ScAlP2 (P4/mmm)

This crystal was built from ScAlN2 (P4/mmm; itself made from ScN by substitution) by replacing N by P.

How was it computed?
PBEsol: plane-wave DFT (VASP), gave the structure
SevenNet-l3i5: machine-learned potential, relaxed for itself
r2SCAN: meta-GGA DFT (VASP), relaxed for itself

Computing times, on virtual CPUs of a shared server
Method | k-points | One run
PBEsol (VASP) | 10×10×7 | 45 s on 1 CPU
r2SCAN (VASP) | 10×10×7 | 2.7 min on 1 CPU
HSE06 (VASP) | 6×6×4 | 7.4 min on 4 CPUs
SevenNet-l3i5 | n/a | under 1 s on 1 CPU
One run is the wall time to compute the 4-atom cell from scratch, at fixed geometry with those k-points, plus any analysis of its bands, orbitals and charges, which differs between methods.

The density of states is a broadened average over interpolated bands, and can be 20% or more from the value at the Fermi level itself. The formation energy's elemental references include orthorhombic P. The Fermi velocity is from interpolated bands, which at times puts it 10 to 20% too low.

Where are the atoms?
The crystal is tetragonal (P4/mmm). Its primitive cell in POSCAR format:
ScAlP2
1.0
3.6314 0 0
0 3.6314 0
0 0 5.2495
P Al Sc
2 1 1
Direct
0 0 0.5
0.5 0.5 0
0 0 0
0.5 0.5 0.5

What does the calculation predict?
Property | PBEsol | SevenNet-l3i5 | r2SCAN
Formation energy (eV/atom) | −0.861 | −0.842 | −0.940
Volume per atom (Å³) | 17.31 | 17.64 | 17.74
Bulk modulus (GPa) | 101 | 97 | n/a
Density of states at E_F (states/eV per atom) | 0.18 | n/a | 0.14
Shear modulus (GPa) | 57 | 33 | n/a
Debye temperature from elasticity (K) | 539 | 415 | n/a
Highest phonon at Γ (cm⁻¹) | 348 | 319 | n/a
Mean Fermi velocity (10⁵ m/s) | 6.0 | n/a | n/a

It has no band gap in PBEsol, and the states at the Fermi level are mainly P p and Sc d.

What is known of its stability?
At 0 K, PBEsol finds no imaginary vibration at the zone centre.